Relaxed structures: SrCaRuO4

In SrCaRuO4, every Ru atom was replaced by Ti, Mo or Ir. Each began in the structure of SrCaRuO4, and the atoms and the lattice relaxed within its symmetry.

SrCaMoO4 (I4mm), held on the lattice of SrCaRuO4, relaxed in PBE (VASP):
{"group": "I4mm", "cell": {"a": 3.848, "c": 12.607}, "sites": [["Ca", "2a", 0, 0, 0.3489], ["Mo", "2a", 0, 0, 0.9989], ["O", "2a", 0, 0, 0.1704], ["O", "2a", 0, 0, 0.8355], ["O", "4b", 0, 0.5, 0.498], ["Sr", "2a", 0, 0, 0.6503]]}
